Relaxed structures: Pb7Se3Te4

One point defect at a time was put into Pb7Se3Te4: Se vacancy (site 2 of 3); Te-on-Pb antisite (site 7 of 7); H interstitial. The perfect cell has 42 atoms. Its lattice was held, and the atoms relaxed.

Pb7Se3Te4 (Cm), relaxed in r2SCAN:
{"group": "Cm", "cell": {"a": 7.815, "b": 4.512, "c": 25.904, "beta": 95.77}, "sites": [["Pb", "2a", 0.0757, 0, 0.2269], ["Pb", "2a", 0.142, 0.5, 0.9261], ["Pb", "2a", 0.2145, 0, 0.6433], ["Pb", "2a", 0.2865, 0.5, 0.3595], ["Pb", "2a", 0.3588, 0, 0.0763], ["Pb", "2a", 0.4251, 0.5, 0.7756], ["Pb", "2a", 0.4974, 0, 0.4923], ["Se", "2a", 0.0698, 0.5, 0.7096], ["Se", "2a", 0.142, 0, 0.4261], ["Se", "2a", 0.4311, 0, 0.2929], ["Te", "2a", 0.0004, 0, 0.0012], ["Te", "2a", 0.2172, 0.5, 0.1513], ["Te", "2a", 0.2836, 0, 0.851], ["Te", "2a", 0.3559, 0.5, 0.5679]]}

A neutral Se vacancy (site 2 of 3) in Pb7Se3Te4 (Cm), 42-atom cell, relaxed in r2SCAN:
41
Lattice="0 7.8146 0 6.7677 3.9073 0 -2.2559 -1.3024 -25.773" pbc="T T T"
Pb 0.002 5.211 -23.885
Pb 4.502 5.213 -23.885
Pb 2.254 9.108 -23.885
Te 2.253 3.908 -21.913
Te -0.001 7.811 -21.913
Te 4.507 7.812 -21.909
Pb 0.002 2.601 -19.978
Pb 4.51 2.609 -19.978
Pb 2.256 6.512 -19.98
Se -0.011 5.203 -18.229
Se 4.517 5.215 -18.232
Se 2.263 9.119 -18.232
Pb 4.526 7.823 -16.557
Pb 0 0.005 -16.526
Pb 2.26 3.905 -16.526
Te 0.004 2.605 -14.552
Te 4.514 2.608 -14.552
Te 2.264 6.517 -14.536
Pb 2.163 1.365 -12.603
Pb 4.52 5.097 -12.603
Pb 0.12 5.279 -12.614
Se 2.258 3.922 -10.955
Se 0.013 7.809 -10.955
Pb 2.533 6.672 -9.387
Pb -0.218 2.721 -9.338
Pb 4.504 10.172 -9.338
Se -0.074 5.167 -7.594
Se 4.515 5.251 -7.615
Se 2.293 9.099 -7.615
Pb 2.242 3.913 -5.911
Pb -0.002 7.8 -5.911
Pb 4.506 7.811 -5.917
Te 0.021 2.583 -3.943
Te 4.504 2.634 -3.943
Te 2.216 6.489 -3.935
Pb 2.246 1.304 -2.01
Pb -0.003 5.208 -2.013
Pb 4.508 5.2 -2.01
Te 2.251 3.903 -0.045
Te 6.762 3.905 -0.045
Te 4.504 7.81 -0.028

A neutral Se vacancy (site 2 of 3) in Pb7Se3Te4 (Cm), 42-atom cell, relaxed in PBEsol:
41
Lattice="0 7.7101 0 6.6771 3.855 0 -2.2257 -1.285 -25.4311" pbc="T T T"
Pb 0.001 5.141 -23.555
Pb 4.446 5.147 -23.554
Pb 2.229 8.987 -23.554
Te 0 0 -21.618
Te 2.225 3.855 -21.618
Te 4.453 7.711 -21.619
Pb 0.004 2.566 -19.692
Pb 4.45 2.576 -19.692
Pb 2.223 6.424 -19.691
Se 2.224 1.287 -17.984
Se 0.001 5.14 -17.981
Se 4.453 5.138 -17.984
Pb -0.003 0.002 -16.325
Pb 2.226 3.852 -16.325
Pb 4.459 7.715 -16.264
Te 0.019 2.557 -14.344
Te 4.449 2.593 -14.344
Te 2.213 6.418 -14.337
Pb -0.029 5.124 -12.438
Pb 4.452 5.192 -12.431
Pb 2.271 8.97 -12.431
Se 2.223 3.863 -10.833
Se 0.005 7.704 -10.833
Pb -0.052 2.596 -9.23
Pb 2.265 6.448 -9.229
Pb 4.447 10.222 -9.23
Se 2.203 1.306 -7.54
Se 0.015 5.149 -7.548
Se 4.459 5.11 -7.54
Pb 4.443 7.705 -5.862
Pb 2.224 3.856 -5.83
Pb 0 7.708 -5.83
Te -0.004 2.572 -3.905
Te 2.23 6.428 -3.902
Te 4.451 10.275 -3.905
Pb 2.217 1.292 -1.979
Pb 0.005 5.143 -1.98
Pb 4.453 5.129 -1.979
Te 0 0.001 -0.042
Te 2.226 3.855 -0.042
Te 4.451 7.71 -0.049

A neutral Te-on-Pb antisite (site 7 of 7) in Pb7Se3Te4 (Cm), 42-atom cell, spin-polarized, relaxed in r2SCAN:
42
Lattice="0 7.8146 0 6.7677 3.9073 0 -2.2559 -1.3024 -25.773" pbc="T T T"
Te -0.143 2.522 -25.668
Pb -0.02 5.232 -23.866
Te 4.505 5.206 -23.878
Pb 2.265 9.088 -23.866
Te 2.411 3.997 -22.074
Te 0.086 7.812 -21.862
Te 4.553 7.891 -21.862
Pb 2.262 6.555 -19.992
Pb 4.552 10.404 -19.992
Pb -0.028 2.589 -19.942
Se 2.291 1.326 -18.271
Se 0.038 5.229 -18.271
Se 4.634 5.28 -18.268
Pb 0.014 0.009 -16.573
Pb 2.245 3.901 -16.554
Pb 4.527 7.823 -16.573
Te 0.036 2.626 -14.634
Te 4.533 2.63 -14.623
Te 2.288 6.518 -14.623
Pb 0.002 5.221 -12.687
Pb 4.506 5.207 -12.682
Pb 2.267 9.113 -12.687
Se 2.259 3.909 -10.981
Se 0.003 7.813 -10.981
Se 4.512 7.817 -10.981
Pb 0.008 2.609 -9.272
Pb 2.25 6.517 -9.272
Pb 4.513 10.412 -9.272
Se 2.225 1.297 -7.556
Se -0.02 5.186 -7.556
Se 4.476 5.189 -7.552
Pb -0.015 -0.005 -5.853
Pb 2.259 3.909 -5.875
Pb 4.5 7.804 -5.853
Te -0.079 2.56 -3.914
Te 4.47 2.58 -3.914
Te 2.213 6.488 -3.914
Pb -0.046 5.215 -1.964
Pb 4.515 5.212 -2.02
Pb 2.237 9.074 -1.964
Te 4.43 7.811 -0.102
Te 6.723 11.653 -0.102

A neutral Te-on-Pb antisite (site 7 of 7) in Pb7Se3Te4 (Cm), 42-atom cell, spin-polarized, relaxed in PBEsol (doubtful):
42
Lattice="0 7.7101 0 6.6771 3.855 0 -2.2257 -1.285 -25.4311" pbc="T T T"
Te -0.137 2.491 -25.318
Te 4.453 5.141 -23.557
Pb -0.019 5.173 -23.545
Pb 2.245 8.962 -23.545
Te 2.366 3.936 -21.777
Te 0.06 7.712 -21.607
Te 4.483 7.761 -21.607
Pb 0.011 2.576 -19.698
Pb 2.234 6.456 -19.735
Pb 4.483 10.271 -19.735
Se 0.02 5.159 -18.062
Se 2.252 9.003 -18.062
Se 4.553 5.199 -18.032
Pb 0.015 0.018 -16.366
Pb 2.244 3.865 -16.358
Pb 4.475 7.714 -16.366
Te 0.03 2.587 -14.456
Te 4.465 2.596 -14.441
Te 2.255 6.424 -14.441
Pb 4.458 5.144 -12.52
Pb 0.005 5.151 -12.518
Pb 2.238 8.994 -12.518
Se 2.228 3.856 -10.837
Se 0.003 7.702 -10.837
Se 4.445 7.716 -10.837
Pb -0.002 2.569 -9.146
Pb 2.214 6.424 -9.147
Pb 4.445 10.271 -9.147
Se 2.191 1.292 -7.447
Se -0.011 5.106 -7.447
Se 4.424 5.124 -7.441
Pb -0.024 -0.004 -5.774
Pb 2.208 3.845 -5.781
Pb 4.436 7.691 -5.774
Te -0.078 2.525 -3.859
Te 2.191 6.418 -3.831
Te 4.428 10.253 -3.831
Pb 4.43 5.128 -1.964
Pb -0.031 5.142 -1.924
Pb 2.212 8.967 -1.924
Te 4.394 7.703 -0.065
Te 6.642 11.518 -0.065

A neutral H interstitial in Pb7Se3Te4 (Cm), 42-atom cell, relaxed in r2SCAN:
43
Lattice="0 7.8146 0 6.7677 3.9073 0 -2.2559 -1.3024 -25.773" pbc="T T T"
Pb 4.481 5.194 -23.885
Pb 0.102 5.34 -23.726
Pb 2.476 9.119 -23.659
Te 0.035 0.062 -21.92
Te 2.301 3.943 -21.889
Te 4.6 7.799 -21.895
Pb 0.088 2.621 -19.875
Pb 2.314 6.548 -19.926
Pb 4.595 10.442 -19.926
Se 0.04 5.23 -18.279
Se 4.553 5.226 -18.283
Se 2.302 9.14 -18.275
Pb 2.305 3.918 -16.54
Pb 0.037 7.82 -16.538
Pb 4.556 7.815 -16.539
Te 0.032 2.616 -14.643
Te 2.285 6.523 -14.639
Te 4.541 10.427 -14.644
Pb 0.024 5.202 -12.693
Pb 4.535 5.205 -12.697
Pb 2.278 9.113 -12.692
Se 2.273 3.912 -11.005
Se 0.019 7.818 -11.005
Se 4.526 7.819 -11.007
Pb -0.011 2.581 -9.323
Pb 2.257 6.488 -9.324
Pb 4.512 10.404 -9.325
Se 2.257 1.302 -7.597
Se 0.005 5.211 -7.592
Se 4.52 5.21 -7.587
Pb 2.227 3.865 -5.985
Pb -0.029 7.776 -5.936
Pb 4.481 7.804 -5.937
Te -0.011 2.608 -3.972
Te 2.267 6.462 -3.959
Te 4.479 2.635 -3.944
Pb 2.182 8.965 -2.186
Pb -0.133 5.216 -2.147
Pb 4.577 5.257 -1.977
Te 2.223 4.002 -0.051
H 3.099 2.541 -0.008
Te 0.038 7.794 -0.04
Te 4.506 7.877 -0.041

A neutral H interstitial in Pb7Se3Te4 (Cm), 42-atom cell, relaxed in PBEsol:
43
Lattice="0 7.7101 0 6.6771 3.855 0 -2.2257 -1.285 -25.4311" pbc="T T T"
Pb 4.417 5.133 -23.565
Pb 0.08 5.245 -23.434
Pb 2.421 9.018 -23.351
Te 0.02 0.057 -21.639
Te 2.262 3.894 -21.588
Te 4.538 7.682 -21.601
Pb 2.263 6.469 -19.664
Pb 4.515 10.297 -19.668
Pb 0.07 2.584 -19.619
Se 0.036 5.157 -18.035
Se 4.483 5.152 -18.045
Se 2.27 9.013 -18.028
Pb 2.265 3.874 -16.328
Pb 0.026 7.723 -16.327
Pb 4.489 7.714 -16.328
Te 0.029 2.58 -14.447
Te 2.25 6.437 -14.446
Te 4.476 10.285 -14.448
Pb 0.021 5.144 -12.523
Pb 4.473 5.145 -12.527
Pb 2.246 9.001 -12.521
Se 2.241 3.857 -10.858
Se 0.016 7.711 -10.856
Se 4.464 7.714 -10.858
Pb -0.002 2.565 -9.198
Pb 2.236 6.415 -9.198
Pb 4.459 10.284 -9.198
Se 0.007 5.139 -7.491
Se 4.464 5.143 -7.481
Se 2.227 8.99 -7.498
Pb 2.213 3.825 -5.9
Pb -0.01 7.685 -5.853
Pb 4.431 7.722 -5.857
Te -0.014 2.58 -3.926
Te 4.43 2.605 -3.877
Te 2.247 6.362 -3.911
Pb 2.149 8.866 -2.162
Pb -0.093 5.148 -2.089
Pb 4.512 5.189 -1.951
H 3.109 2.382 -0.025
Te 2.227 3.892 -0.043
Te 0.039 7.688 -0.038
Te 4.424 7.806 -0.04
